Relaxed structures from a DFT study of Nb on W's site in WO3 (P21/c)

They can include metastable forms and reference structures, such as a clean host or a free molecule. Learned potentials proposed many of the starting structures, and made any amorphous part.

A periodic cell (NbO48W15, charge -1), relaxed in r2SCAN:
64
Lattice="0 -10.3897 0 10.5708 0 0.0118 5.0934 -5.1948 7.7434" pbc="T T T"
O 3.97 -6.829 0.049
O 3.983 -1.656 0.038
O 9.253 -1.656 0.044
O 9.249 -6.832 0.051
O 2.46 -10.626 1.649
Nb 1.248 -9.177 1.612
O 7.69 -10.574 1.702
O 5.025 -10.173 1.684
O 10.247 -10.207 1.655
W 6.533 -9.177 1.667
O 2.423 -5.379 1.687
O 7.714 -5.339 1.685
O 5.031 -4.969 1.676
O 10.307 -4.971 1.682
W 1.252 -3.982 1.663
W 6.535 -3.942 1.675
W 3.888 -11.763 2.213
W 9.247 -11.751 2.221
O 2.831 -7.976 2.223
O 8.067 -7.984 2.212
O 5.496 -7.554 2.186
O 10.744 -7.517 2.2
W 3.945 -6.576 2.22
W 9.202 -6.573 2.225
O 2.797 -2.822 2.225
O 8.072 -2.764 2.207
O 5.467 -2.355 2.174
O 10.771 -2.386 2.204
O 6.493 -9.432 3.833
O 6.494 -4.223 3.84
O 11.776 -4.248 3.842
O 3.875 -11.341 3.924
O 9.193 -11.341 3.935
O 11.775 -9.458 3.857
O 3.899 -6.139 3.926
O 9.153 -6.144 3.933
O 4.89 -13.203 5.53
O 7.606 -12.784 5.513
O 12.873 -12.797 5.545
W 6.452 -9.008 5.539
W 11.736 -9.006 5.545
O 7.591 -7.607 5.542
O 12.881 -7.603 5.535
W 11.739 -3.815 5.547
O 10.192 -13.217 5.573
O 4.905 -8.025 5.558
O 10.187 -8.02 5.552
W 6.45 -3.787 5.558
W 9.133 -11.611 6.084
W 14.418 -11.611 6.087
O 5.355 -10.601 6.075
O 10.638 -10.6 6.093
O 7.952 -10.219 6.061
O 13.237 -10.221 6.074
W 9.133 -6.416 6.08
W 14.418 -6.416 6.085
O 5.349 -5.41 6.061
O 10.642 -5.408 6.076
O 7.955 -5.031 6.05
O 13.235 -5.024 6.07
O 6.411 -13.93 7.605
O 11.697 -13.956 7.696
O 6.416 -8.758 7.695
O 11.693 -8.738 7.699

A periodic cell (NbO48W15, charge +1), relaxed in r2SCAN:
64
Lattice="0 -10.3897 0 10.5708 0 0.0118 5.0934 -5.1948 7.7434" pbc="T T T"
O 9.188 -6.815 0.021
O 4.017 -1.68 0.009
O 9.217 -1.654 0.034
O 3.95 -6.839 0.088
O 0.849 -7.874 0.711
O 2.484 -10.624 1.479
W 6.568 -9.215 1.645
O 7.659 -5.377 1.646
O 5.042 -4.954 1.621
O 10.307 -4.983 1.606
W 1.278 -4.038 1.643
W 6.461 -3.866 1.619
O 7.698 -10.625 1.731
O 10.269 -10.261 1.693
O 5.035 -10.178 1.651
O 2.452 -5.416 1.756
Nb 11.829 -9.317 1.949
O 10.862 -7.446 2.043
O 5.561 -7.544 2.129
W 9.052 -6.473 2.117
W 3.889 -11.752 2.173
W 9.24 -11.832 2.235
O 8.125 -8.012 2.178
W 3.98 -6.639 2.249
O 8.081 -2.856 2.178
O 2.811 -2.801 2.193
O 10.774 -2.425 2.161
O 5.494 -2.341 2.156
O 2.921 -8.053 2.382
O 6.477 -4.289 3.738
O 6.475 -9.416 3.81
O 9.206 -6.177 3.841
O 11.745 -4.242 3.814
O 9.185 -11.453 3.948
O 3.851 -11.326 3.874
O 11.745 -9.519 3.877
O 4.04 -6.136 3.947
W 6.433 -3.864 5.417
O 12.896 -12.82 5.496
W 6.486 -9.028 5.521
O 10.22 -8.005 5.533
O 7.636 -7.631 5.5
O 12.912 -7.625 5.491
W 11.752 -3.83 5.522
O 4.929 -13.228 5.562
O 10.207 -13.22 5.612
O 7.574 -12.894 5.642
W 11.751 -8.976 5.606
O 4.959 -7.987 5.605
O 5.317 -10.595 6.039
O 7.923 -10.286 6.007
O 10.621 -5.406 6.042
O 13.242 -5.059 6.001
W 9.153 -11.642 6.121
W 14.402 -11.615 6.057
O 10.608 -10.582 6.133
O 13.209 -10.23 6.056
W 9.126 -6.419 6.064
W 14.464 -6.409 6.094
O 7.907 -5.047 6.075
O 5.379 -5.32 6.219
O 11.706 -8.685 7.646
O 11.764 -14.015 7.676
O 6.495 -8.818 7.68

A periodic cell (NbO48W15, charge +3), relaxed in r2SCAN:
64
Lattice="0 -10.3897 0 10.5708 0 0.0118 5.0934 -5.1948 7.7434" pbc="T T T"
O 1.23 -8.813 0.015
O 3.801 -6.888 0.073
O 9.302 -6.856 0.09
O 3.969 -1.665 0.053
O 9.191 -1.61 0.08
O 10.773 -9.454 0.583
O 5.014 -4.989 1.54
O 7.722 -5.353 1.628
O 2.48 -10.622 1.664
O 7.979 -10.43 1.745
O 5.149 -10.26 1.666
W 6.49 -9.053 1.678
O 10.325 -4.954 1.694
W 6.525 -4.016 1.665
W 1.179 -3.834 1.671
O 2.406 -5.36 1.787
O 10.762 -2.205 2.026
O 5.447 -7.555 2.06
W 3.961 -11.804 2.241
Nb 1.503 -9.159 2.209
W 3.873 -6.408 2.194
O 2.783 -2.799 2.229
O 5.485 -2.437 2.205
W 9.039 -11.843 2.255
O 8.033 -7.904 2.261
O 10.725 -7.619 2.269
W 9.235 -6.562 2.253
O 2.898 -8.007 2.41
O 8.034 -2.881 2.389
O 6.416 -4.358 3.746
O 6.465 -9.418 3.804
O 11.691 -4.153 3.821
O 3.9 -11.355 3.928
O 9.236 -11.392 3.939
O 3.975 -6.105 3.901
O 9.151 -6.093 3.942
O 11.689 -9.653 3.984
W 6.414 -3.86 5.422
O 7.608 -12.909 5.492
W 6.502 -9.068 5.517
O 12.916 -7.705 5.518
O 7.631 -7.645 5.52
W 11.786 -3.866 5.545
O 4.932 -13.204 5.555
O 12.939 -12.864 5.551
O 4.933 -8.002 5.608
O 10.227 -7.973 5.586
O 10.239 -13.169 5.664
W 11.699 -9 5.743
O 7.859 -10.319 5.983
O 13.156 -5.138 5.971
W 9.135 -11.699 6.122
W 14.4 -11.628 6.134
O 5.281 -10.552 6.075
W 14.452 -6.489 6.101
W 9.074 -6.398 6.113
O 5.3 -5.386 6.061
O 10.542 -5.344 6.094
O 7.818 -5.055 6.136
O 13.145 -10.304 6.152
O 10.519 -10.543 6.261
O 11.773 -13.99 7.703
O 6.466 -8.786 7.699
O 11.749 -8.659 7.713

A periodic cell (NbO48W15, atomic moments summing to 0.8 μB), relaxed in r2SCAN:
64
Lattice="0 -10.3897 0 10.5708 0 0.0118 5.0934 -5.1948 7.7434" pbc="T T T"
O 3.965 -6.819 0.044
O 3.939 -1.613 0.043
O 9.256 -1.634 0.039
O 9.217 -6.806 0.054
Nb 1.228 -9.149 1.635
O 2.454 -10.621 1.679
O 7.699 -10.571 1.705
O 5.025 -10.182 1.675
O 10.253 -10.201 1.657
W 6.536 -9.182 1.661
O 2.429 -5.381 1.688
O 7.715 -5.343 1.71
O 5.034 -4.973 1.656
O 10.302 -4.972 1.67
W 1.254 -3.997 1.654
W 6.526 -3.942 1.659
O 10.751 -7.5 2.145
O 5.476 -2.354 2.13
W 3.891 -11.769 2.207
W 9.251 -11.765 2.212
O 2.834 -7.985 2.213
O 8.071 -7.985 2.213
O 5.503 -7.557 2.169
W 3.952 -6.59 2.208
W 9.186 -6.566 2.214
O 2.8 -2.82 2.222
O 8.071 -2.768 2.187
O 10.774 -2.389 2.186
O 6.482 -9.424 3.823
O 11.748 -9.428 3.84
O 6.467 -4.193 3.807
O 11.768 -4.238 3.831
O 3.904 -11.371 3.923
O 9.203 -11.361 3.924
O 3.909 -6.153 3.912
O 9.178 -6.167 3.93
O 7.597 -12.778 5.504
O 12.872 -12.787 5.535
W 6.454 -9.001 5.531
W 11.737 -8.994 5.539
O 7.584 -7.595 5.534
O 12.87 -7.592 5.527
W 6.456 -3.783 5.532
W 11.745 -3.806 5.537
O 4.89 -13.208 5.575
O 10.191 -13.22 5.58
O 4.899 -8.03 5.566
O 10.174 -8.022 5.587
O 7.957 -10.215 6.037
O 13.242 -10.203 6.03
O 5.358 -5.409 6.038
O 7.958 -5.014 6.001
O 13.237 -5.02 6.046
W 9.141 -11.603 6.077
W 14.414 -11.596 6.087
O 5.355 -10.603 6.076
O 10.647 -10.599 6.082
W 9.137 -6.411 6.067
W 14.425 -6.409 6.075
O 10.637 -5.408 6.076
O 6.452 -13.973 7.597
O 11.709 -13.969 7.692
O 6.43 -8.769 7.691
O 11.716 -8.758 7.683

A periodic cell (NbO120W39, charge -1), relaxed in r2SCAN:
160
Lattice="5.0934 -10.3897 7.7434 -10.3788 -5.1948 -7.7494 5.4774 -10.3897 -7.7316" pbc="T T T"
Nb -3.655 -14.381 -13.858
O -1.023 -16.569 -11.553
O -3.703 -14.644 -11.622
O -6.322 -11.351 -11.555
O 0.015 -18.398 -9.909
O -2.584 -17.998 -9.941
W -3.738 -14.199 -9.935
W 1.547 -14.196 -9.948
O -5.271 -13.195 -9.915
O 0.016 -13.199 -9.915
O -2.579 -12.803 -9.937
W -1.059 -21.992 -9.399
O -2.231 -20.596 -9.427
W -1.059 -16.798 -9.399
O -4.831 -15.792 -9.391
O 0.457 -15.797 -9.418
O -2.227 -15.405 -9.414
W -6.344 -11.603 -9.403
W -1.06 -11.602 -9.399
O -4.829 -10.597 -9.42
O 0.458 -10.598 -9.404
O -7.519 -10.209 -9.426
O -2.229 -10.209 -9.436
O 1.521 -19.16 -7.784
O 1.517 -13.952 -7.794
O -3.767 -13.948 -7.765
O -3.775 -8.758 -7.804
O -1.131 -22.409 -7.694
O -1.126 -17.218 -7.693
O -6.417 -12.021 -7.696
O -1.141 -12.012 -7.691
O 4.148 -12.039 -7.697
O -6.403 -6.848 -7.713
O -0.083 -20.56 -6.062
W 1.442 -19.574 -6.076
O -0.062 -15.371 -6.057
O 5.209 -15.381 -6.061
W -3.84 -14.369 -6.056
W 1.456 -14.348 -6.081
O -5.37 -10.178 -6.08
O -0.093 -10.161 -6.066
O 5.143 -10.216 -6.075
W -3.864 -9.154 -6.091
W 1.441 -9.179 -6.077
O -7.923 -5.445 -6.081
O -5.344 -4.997 -6.06
O 2.614 -20.966 -6.039
O -2.663 -15.758 -6.041
O 2.616 -15.758 -6.045
O -2.683 -10.554 -6.041
O 2.577 -10.586 -6.031
O -2.314 -18.357 -5.551
O 0.376 -17.97 -5.564
O 2.956 -13.16 -5.556
O -4.925 -12.773 -5.551
O 0.354 -12.766 -5.573
O -4.919 -7.58 -5.59
O 0.363 -7.573 -5.56
O 3.01 -23.56 -5.518
O 0.35 -23.131 -5.539
W -1.168 -22.166 -5.52
O 2.967 -18.369 -5.538
W -1.152 -16.963 -5.534
W 4.115 -16.97 -5.523
O -2.327 -13.153 -5.526
O 5.652 -12.796 -5.541
W -6.453 -11.771 -5.533
W -1.174 -11.755 -5.528
W 4.146 -11.757 -5.52
O -7.59 -8.025 -5.53
O -2.324 -7.967 -5.546
O 2.956 -7.974 -5.538
W -6.492 -6.581 -5.535
W -1.166 -6.577 -5.526
O 1.403 -19.819 -3.92
O -3.885 -14.615 -3.908
O 1.401 -14.606 -3.916
O 6.678 -14.626 -3.904
O -3.897 -9.414 -3.921
O 1.393 -9.413 -3.913
O -3.891 -4.227 -3.923
O 4.098 -21.739 -3.81
O -1.194 -16.557 -3.824
O 4.079 -16.554 -3.814
O 4.085 -11.369 -3.805
O -6.501 -11.339 -3.829
O -1.194 -11.339 -3.819
O -1.207 -6.16 -3.816
W 1.357 -19.393 -2.213
W 6.644 -19.396 -2.199
O -0.173 -18.399 -2.198
O 5.111 -18.395 -2.166
O -2.774 -18.001 -2.202
O 2.511 -17.998 -2.197
O 7.794 -17.996 -2.184
W -3.929 -14.176 -2.189
W 1.356 -14.198 -2.207
W 6.642 -14.2 -2.199
O -5.468 -13.184 -2.211
O -0.175 -13.197 -2.175
O 5.11 -13.198 -2.169
O -2.762 -12.79 -2.227
O 2.51 -12.804 -2.188
W -3.93 -9.003 -2.214
W 1.356 -9.002 -2.205
O -0.177 -8.003 -2.172
O -2.776 -7.607 -2.199
O 2.51 -7.607 -2.193
W 1.359 -3.809 -2.208
O -0.174 -2.812 -2.181
O -2.777 -2.415 -2.213
O 8.148 -20.598 -1.681
W -1.246 -16.798 -1.668
W 4.035 -16.799 -1.654
O -5.025 -15.797 -1.692
O 0.274 -15.797 -1.676
O 5.552 -15.795 -1.662
O -2.411 -15.41 -1.706
O 2.868 -15.404 -1.689
W -1.249 -11.6 -1.663
W 4.035 -11.604 -1.652
O -5.019 -10.599 -1.677
O 0.271 -10.596 -1.67
O -2.42 -10.207 -1.691
O 2.865 -10.21 -1.693
W -1.252 -6.406 -1.661
O 0.265 -5.404 -1.67
O -2.422 -5.012 -1.693
O -3.958 -13.952 -0.134
O 6.617 -19.151 -0.041
O 1.319 -13.961 -0.05
O 6.603 -13.943 -0.045
O -1.324 -12.016 0.043
O 1.335 -8.751 -0.049
O -1.328 -6.824 0.045
O 1.323 -3.56 -0.043
O 3.957 -17.212 0.053
O 3.951 -12.024 0.054
O 2.429 -15.758 1.692
O 7.701 -15.752 1.683
O 5.019 -15.367 1.682
W 1.247 -14.373 1.66
W 6.537 -14.363 1.663
O 2.42 -10.569 1.692
O -0.263 -10.167 1.659
O 5.021 -10.18 1.688
W 1.251 -9.171 1.659
O 2.408 -5.394 1.683
W 1.249 -3.989 1.661
O 2.783 -13.174 2.202
O 0.201 -12.76 2.172
O 5.464 -12.766 2.188
W -1.347 -11.781 2.216
W 3.927 -11.775 2.214
O 2.776 -7.976 2.209
O 0.174 -7.576 2.175
O 6.497 -14.616 3.828
O 1.204 -9.42 3.824
O 3.88 -11.356 3.921
W 3.844 -11.604 6.078

A periodic cell (NbO120W39, charge +1), relaxed in r2SCAN:
160
Lattice="5.0934 -10.3897 7.7434 -10.3788 -5.1948 -7.7494 5.4774 -10.3897 -7.7316" pbc="T T T"
Nb -3.643 -14.525 -13.516
O -1.044 -16.542 -11.567
O -3.771 -14.685 -11.587
O -6.215 -11.442 -11.614
O -2.592 -12.801 -9.961
O 0.017 -18.388 -9.895
O -2.591 -17.988 -9.934
W 1.531 -14.179 -9.937
O -5.269 -13.2 -9.872
O 0.014 -13.173 -9.904
W -3.742 -14.17 -9.838
O -2.234 -20.58 -9.47
O -7.523 -10.2 -9.505
W -1.077 -21.969 -9.406
W -1.062 -16.799 -9.396
O 0.445 -15.775 -9.427
O -2.239 -15.401 -9.416
W -6.362 -11.583 -9.413
W -1.056 -11.563 -9.395
O -4.844 -10.578 -9.425
O 0.462 -10.576 -9.373
O -2.242 -10.195 -9.435
O -4.851 -15.783 -9.346
O 1.542 -19.159 -7.765
O 1.506 -13.951 -7.78
O -3.745 -13.908 -7.817
O -3.786 -8.761 -7.786
O -1.237 -22.343 -7.688
O -1.119 -17.198 -7.687
O -6.45 -11.978 -7.706
O -1.165 -12.003 -7.697
O 4.104 -12.029 -7.671
O -6.375 -6.854 -7.702
O 1.013 -23.47 -7.02
O -7.906 -5.431 -6.214
O -0.095 -20.523 -6.077
W 1.451 -19.59 -6.061
O -2.699 -15.764 -6.085
O 5.193 -15.376 -6.067
W -3.838 -14.37 -6.106
W 1.43 -14.35 -6.07
O 5.146 -10.25 -6.067
O -5.38 -10.161 -6.059
W -3.854 -9.174 -6.078
W 1.425 -9.185 -6.065
O -5.347 -4.975 -6.054
O 2.602 -20.994 -6.002
O 2.581 -15.765 -6.029
O -0.1 -15.356 -6.049
O -2.702 -10.573 -6.034
O 2.559 -10.595 -6.011
O -0.12 -10.163 -6.034
O 0.436 -23.044 -5.749
W -1.351 -22.05 -5.602
O -2.313 -18.361 -5.553
O -2.332 -13.177 -5.558
O -4.919 -12.763 -5.596
O 0.345 -12.758 -5.567
O -4.91 -7.568 -5.552
O 0.365 -7.555 -5.568
O 2.969 -18.366 -5.521
O 0.372 -17.951 -5.53
W -1.141 -16.964 -5.519
W 4.086 -16.945 -5.513
O 2.929 -13.18 -5.518
O 5.62 -12.807 -5.527
W -6.451 -11.773 -5.528
W -1.186 -11.766 -5.516
W 4.107 -11.779 -5.49
O -7.608 -7.988 -5.537
O -2.321 -7.971 -5.541
O 2.958 -7.991 -5.543
W -6.45 -6.599 -5.535
W -1.175 -6.577 -5.519
O 3.081 -23.624 -5.381
O -3.905 -14.645 -3.98
O 1.386 -19.797 -3.909
O 1.364 -14.599 -3.905
O 6.651 -14.605 -3.906
O -3.899 -9.408 -3.909
O 1.367 -9.408 -3.904
O -3.898 -4.195 -3.912
O 4.119 -21.703 -3.787
O -1.256 -16.519 -3.818
O 4.065 -16.534 -3.807
O -6.462 -11.379 -3.811
O -1.255 -11.402 -3.798
O 4.071 -11.348 -3.787
O -1.207 -6.165 -3.809
W -3.963 -14.255 -2.288
W 1.337 -19.371 -2.204
W 6.623 -19.366 -2.192
O -0.184 -18.36 -2.193
O 5.104 -18.367 -2.156
O -2.786 -17.979 -2.182
O 2.506 -17.987 -2.176
O 7.798 -17.99 -2.196
W 1.339 -14.182 -2.199
W 6.618 -14.18 -2.203
O -0.196 -13.185 -2.151
O 5.096 -13.179 -2.152
O 2.495 -12.793 -2.19
W -3.928 -9.001 -2.2
W 1.342 -8.988 -2.199
O -0.174 -7.98 -2.151
O -2.772 -7.608 -2.188
O 2.514 -7.604 -2.213
W 1.326 -3.78 -2.197
O -0.18 -2.754 -2.16
O -2.771 -2.39 -2.194
O -5.449 -13.22 -2.114
O -2.819 -12.867 -2.078
O 8.142 -20.576 -1.665
O 0.224 -15.763 -1.672
O 5.538 -15.77 -1.653
O 2.842 -15.392 -1.687
O -5.034 -10.593 -1.658
O 0.227 -10.584 -1.658
O -2.451 -10.232 -1.687
O 2.838 -10.202 -1.67
W -1.268 -6.388 -1.652
O 0.248 -5.369 -1.665
O -2.438 -5.001 -1.691
W -1.276 -16.785 -1.647
W 4.017 -16.774 -1.64
O -5.025 -15.74 -1.577
O -2.49 -15.391 -1.594
W -1.268 -11.612 -1.621
W 4.011 -11.589 -1.626
O 6.599 -19.157 -0.028
O 1.33 -13.948 -0.034
O 6.606 -13.934 -0.03
O 1.325 -8.732 -0.037
O 1.328 -3.568 -0.037
O 3.945 -17.181 0.066
O -1.334 -12.012 0.091
O 3.91 -12.016 0.076
O -1.343 -6.806 0.054
O 5.007 -10.146 1.635
O 2.435 -15.733 1.723
O 5.021 -15.337 1.692
W 1.241 -14.355 1.675
W 6.426 -14.203 1.693
O 2.39 -10.547 1.729
O -0.274 -10.143 1.664
W 1.191 -9.112 1.671
O 2.404 -5.38 1.729
W 1.237 -3.987 1.67
O 7.646 -15.735 1.806
O 0.236 -12.721 2.177
O 5.456 -12.687 2.155
W -1.355 -11.803 2.25
W 3.826 -11.682 2.225
O 2.777 -7.971 2.215
O 0.17 -7.543 2.186
O 2.799 -13.151 2.258
O 6.439 -14.546 3.832
O 1.178 -9.403 3.835
O 3.905 -11.283 3.933
W 3.805 -11.586 6.118

A periodic cell (NbO120W39, atomic moments summing to 0.8 μB), relaxed in r2SCAN:
160
Lattice="5.0934 -10.3897 7.7434 -10.3788 -5.1948 -7.7494 5.4774 -10.3897 -7.7316" pbc="T T T"
Nb -3.651 -14.344 -13.868
O -1.014 -16.556 -11.551
O -3.708 -14.65 -11.626
O -6.323 -11.335 -11.556
W 1.544 -14.204 -9.954
O 0.015 -18.406 -9.908
O -2.58 -18.01 -9.946
W -3.743 -14.208 -9.941
O -5.27 -13.199 -9.917
O 0.015 -13.206 -9.914
O -2.577 -12.813 -9.941
W -1.067 -22.002 -9.399
O -2.238 -20.608 -9.429
W -1.063 -16.805 -9.395
O -4.837 -15.796 -9.389
O 0.453 -15.8 -9.414
O -2.234 -15.417 -9.411
W -6.351 -11.612 -9.398
W -1.067 -11.611 -9.395
O -4.836 -10.602 -9.418
O 0.45 -10.6 -9.398
O -7.526 -10.223 -9.426
O -2.237 -10.222 -9.437
O 1.516 -19.161 -7.784
O -3.765 -13.953 -7.764
O 1.508 -13.961 -7.795
O -3.771 -8.764 -7.804
O -1.142 -22.416 -7.694
O -1.129 -17.223 -7.688
O -6.416 -12.033 -7.692
O -1.151 -12.023 -7.688
O 4.146 -12.049 -7.693
O -6.409 -6.849 -7.71
O -0.073 -20.576 -6.068
W 1.446 -19.572 -6.079
O -0.054 -15.391 -6.063
O 5.232 -15.41 -6.072
W -3.835 -14.379 -6.059
W 1.458 -14.349 -6.084
O -5.338 -10.212 -6.088
O -0.056 -10.199 -6.075
O 5.181 -10.247 -6.082
W 1.449 -9.169 -6.079
W -3.856 -9.148 -6.092
O -7.893 -5.402 -6.079
O -5.32 -5.02 -6.066
O 2.628 -20.954 -6.04
O -2.651 -15.755 -6.042
O 2.634 -15.745 -6.043
O 2.621 -10.555 -6.037
O -2.65 -10.532 -6.036
O 0.369 -17.986 -5.562
O 2.924 -13.142 -5.551
O 0.334 -12.791 -5.576
O -4.95 -7.612 -5.588
O 0.337 -7.601 -5.561
O 2.986 -23.54 -5.508
O 0.324 -23.147 -5.54
W -1.178 -22.147 -5.518
O -2.327 -18.35 -5.548
O 2.95 -18.359 -5.532
W -1.145 -16.965 -5.534
W 4.116 -16.972 -5.524
O -2.347 -13.149 -5.519
O -4.932 -12.792 -5.549
O 5.621 -12.829 -5.53
W -6.444 -11.778 -5.531
W -1.179 -11.76 -5.527
W 4.142 -11.75 -5.516
O -7.635 -7.977 -5.53
O -2.354 -7.942 -5.543
O 2.926 -7.949 -5.526
W -6.49 -6.555 -5.531
W -1.167 -6.564 -5.528
O 1.394 -19.827 -3.924
O -3.892 -14.63 -3.92
O 1.393 -14.618 -3.923
O 6.679 -14.642 -3.911
O -3.901 -9.427 -3.927
O 1.389 -9.428 -3.918
O -3.893 -4.238 -3.928
O 4.106 -21.731 -3.809
O -1.19 -16.561 -3.827
O 4.084 -16.555 -3.818
O 4.087 -11.357 -3.804
O -6.496 -11.34 -3.832
O -1.185 -11.344 -3.822
O -1.202 -6.16 -3.82
W 1.352 -19.402 -2.218
W 6.639 -19.407 -2.206
O -0.171 -18.403 -2.196
O 5.113 -18.4 -2.169
O -2.769 -18.014 -2.212
O 2.516 -18.01 -2.205
O 7.796 -18.008 -2.197
W -3.935 -14.186 -2.203
W 1.35 -14.207 -2.216
W 6.638 -14.209 -2.208
O -5.47 -13.191 -2.221
O -0.176 -13.204 -2.182
O 5.112 -13.202 -2.174
O -2.762 -12.803 -2.24
O 2.513 -12.816 -2.194
W -3.935 -9.015 -2.22
W 1.35 -9.013 -2.211
O -0.174 -8.009 -2.176
O -2.773 -7.62 -2.208
O 2.515 -7.621 -2.2
W 1.353 -3.818 -2.215
O -0.174 -2.817 -2.189
O -2.773 -2.426 -2.217
O 8.138 -20.614 -1.682
W -1.254 -16.805 -1.665
W 4.03 -16.806 -1.654
O -5.029 -15.802 -1.688
O 0.267 -15.8 -1.677
O 5.547 -15.797 -1.664
O -2.419 -15.42 -1.712
O 2.861 -15.417 -1.696
W -1.255 -11.61 -1.66
O -5.027 -10.604 -1.68
O 0.265 -10.601 -1.665
O -2.426 -10.222 -1.7
O 2.859 -10.221 -1.69
W -1.26 -6.416 -1.658
O 0.258 -5.409 -1.671
O -2.429 -5.026 -1.695
W 4.029 -11.612 -1.648
O 1.32 -13.957 -0.051
O -3.964 -13.933 -0.139
O 6.614 -19.147 -0.041
O 6.599 -13.942 -0.046
O -1.331 -12.027 0.045
O 1.337 -8.754 -0.049
O -1.334 -6.834 0.048
O 1.32 -3.56 -0.047
O 3.957 -17.218 0.053
O 3.954 -12.028 0.059
O 2.452 -15.739 1.686
O 7.712 -15.738 1.679
O 5.035 -15.386 1.68
W 1.26 -14.357 1.657
W 6.541 -14.351 1.661
O 2.434 -10.556 1.695
O -0.252 -10.184 1.653
O 5.027 -10.196 1.677
W 1.254 -9.17 1.655
O 2.444 -5.365 1.681
W 1.257 -3.989 1.655
O 2.766 -13.164 2.207
O 0.181 -12.782 2.174
O 5.453 -12.777 2.191
W -1.349 -11.768 2.218
W 3.927 -11.767 2.216
O 2.758 -7.963 2.212
O 0.163 -7.593 2.177
O 6.496 -14.628 3.822
O 1.196 -9.431 3.818
O 3.885 -11.353 3.92
W 3.842 -11.612 6.085

A periodic cell (NbO120W39, charge +2, atomic moments summing to 0.8 μB), relaxed in r2SCAN:
160
Lattice="5.0934 -10.3897 7.7434 -10.3788 -5.1948 -7.7494 5.4774 -10.3897 -7.7316" pbc="T T T"
Nb -3.555 -14.635 -13.386
O -1.024 -16.572 -11.565
O -6.288 -11.376 -11.623
O -3.684 -14.812 -11.529
O -2.591 -12.823 -9.953
O 0.018 -18.41 -9.911
O -2.593 -17.993 -9.935
W 1.532 -14.199 -9.944
O -5.257 -13.208 -9.938
O 0.012 -13.192 -9.913
W -3.746 -14.177 -9.769
O -2.239 -20.584 -9.476
O -7.531 -10.208 -9.482
W -1.088 -21.972 -9.409
W -1.057 -16.815 -9.391
O 0.452 -15.793 -9.426
O -2.226 -15.419 -9.374
W -6.371 -11.583 -9.432
W -1.046 -11.584 -9.399
O -4.843 -10.594 -9.449
O 0.463 -10.588 -9.396
O -2.239 -10.221 -9.444
O -4.86 -15.788 -9.329
O 1.517 -19.171 -7.768
O 1.499 -13.955 -7.781
O -3.764 -13.903 -7.814
O -3.784 -8.781 -7.798
O -1.258 -22.325 -7.683
O -1.106 -17.231 -7.684
O -6.424 -12.004 -7.728
O -1.142 -12.02 -7.7
O 4.122 -12.028 -7.673
O -6.344 -6.883 -7.704
O 0.924 -23.413 -6.931
O -7.903 -5.535 -6.197
O -0.091 -20.585 -6.078
W 1.453 -19.596 -6.068
O -2.703 -15.766 -6.095
O -0.089 -15.376 -6.055
O 5.194 -15.378 -6.063
W -3.856 -14.387 -6.086
W 1.417 -14.347 -6.072
O -2.683 -10.598 -6.063
O -5.37 -10.176 -6.066
O 5.199 -10.215 -6.083
W -3.837 -9.202 -6.093
W 1.44 -9.191 -6.078
O -5.359 -5.004 -6.059
O 2.603 -20.994 -6.03
O 2.588 -15.761 -6.041
O 2.598 -10.58 -6.036
O -0.092 -10.178 -6.044
O 0.369 -23.15 -5.745
W -1.446 -21.964 -5.613
O -2.344 -18.365 -5.568
O -2.323 -13.191 -5.564
O -4.915 -12.767 -5.599
O 0.363 -12.765 -5.559
O -2.286 -8.007 -5.563
O 2.985 -7.977 -5.56
O 0.395 -7.551 -5.57
O 3.012 -23.612 -5.485
O 2.957 -18.37 -5.546
O 0.352 -17.989 -5.528
W -1.154 -16.988 -5.53
W 4.058 -16.928 -5.528
O 2.958 -13.173 -5.534
O 5.658 -12.791 -5.542
W -6.455 -11.782 -5.543
W -1.181 -11.783 -5.523
W 4.125 -11.778 -5.51
O -7.553 -8.047 -5.535
O -4.849 -7.589 -5.536
W -6.401 -6.659 -5.525
W -1.16 -6.601 -5.529
O -3.914 -14.65 -3.992
O 1.398 -19.817 -3.922
O 1.381 -14.609 -3.917
O 6.653 -14.604 -3.915
O -3.881 -9.438 -3.922
O 1.383 -9.413 -3.926
O -3.898 -4.214 -3.92
O 4.097 -21.754 -3.812
O -1.265 -16.539 -3.832
O 4.046 -16.541 -3.82
O -6.47 -11.404 -3.823
O -1.257 -11.406 -3.81
O 4.085 -11.342 -3.808
O -1.214 -6.186 -3.822
W -3.952 -14.277 -2.293
W 1.344 -19.389 -2.216
W 6.627 -19.374 -2.204
O -0.178 -18.375 -2.212
O 5.111 -18.372 -2.172
O -2.783 -17.998 -2.178
O 2.515 -18.008 -2.182
O 7.809 -18.004 -2.208
W 1.34 -14.196 -2.209
W 6.61 -14.178 -2.212
O -0.193 -13.198 -2.172
O 5.089 -13.177 -2.176
O 2.492 -12.802 -2.196
W -3.929 -9.019 -2.217
W 1.343 -8.997 -2.222
O -0.174 -7.992 -2.174
O -2.772 -7.628 -2.19
O 2.515 -7.615 -2.22
W 1.316 -3.788 -2.205
O -0.186 -2.76 -2.174
O -2.775 -2.405 -2.19
O -5.432 -13.236 -2.063
O -2.812 -12.888 -2.08
O 8.135 -20.585 -1.657
O 0.222 -15.776 -1.691
O 5.534 -15.773 -1.67
O 2.838 -15.409 -1.688
O -5.037 -10.61 -1.67
O 0.232 -10.592 -1.682
O -2.453 -10.25 -1.69
O 2.832 -10.207 -1.678
W -1.268 -6.403 -1.664
O 0.247 -5.382 -1.682
O -2.437 -5.016 -1.698
W -1.268 -16.812 -1.649
W 4.02 -16.785 -1.645
O -5.027 -15.759 -1.597
O -2.493 -15.417 -1.597
W -1.26 -11.621 -1.641
W 4.001 -11.598 -1.632
O 6.595 -19.156 -0.039
O 1.322 -13.973 -0.037
O 6.545 -13.901 -0.039
O 1.291 -8.727 -0.046
O -1.335 -6.814 0.045
O 1.319 -3.575 -0.04
O 3.964 -17.193 0.061
O -1.315 -12.019 0.072
O 3.894 -12.024 0.069
O 4.991 -10.142 1.633
O 2.42 -15.774 1.709
O 4.973 -15.309 1.695
W 1.242 -14.401 1.667
W 6.348 -14.141 1.687
O 2.353 -10.55 1.703
O -0.289 -10.154 1.67
W 1.157 -9.071 1.664
O 2.402 -5.402 1.709
W 1.241 -3.994 1.666
O 7.559 -15.716 1.77
O 0.204 -12.761 2.175
O 5.422 -12.645 2.165
W -1.338 -11.803 2.217
W 3.747 -11.661 2.216
O 2.776 -7.991 2.183
O 0.16 -7.54 2.185
O 2.776 -13.166 2.251
O 6.435 -14.546 3.823
O 1.181 -9.412 3.822
O 3.852 -11.272 3.923
W 3.8 -11.595 6.112
